Relaxed structures: SnO

In a sheet of SnO, every Sn atom was replaced by Mg, Cu, Zn or Pb. Each began in the structure of SnO, and the atoms and the in-plane lattice relaxed within its symmetry.

A sheet of SnO, relaxed in r2SCAN (GPAW):
4
Lattice="3.7645 0 0 0 3.7645 0 0 0 15.3239" pbc="T T F"
Sn 1.882 0 6.487
O 0 0 7.662
O 1.882 1.882 7.662
Sn 0 1.882 8.837

A sheet of MgO, unstable to distortion according to a learned potential, relaxed in r2SCAN (GPAW):
4
Lattice="3.9709 0 0 0 3.9709 0 0 0 15.3941" pbc="T T F"
O 0 0 7.697
Mg 1.985 0 7.697
Mg 0 1.985 7.697
O 1.985 1.985 7.697
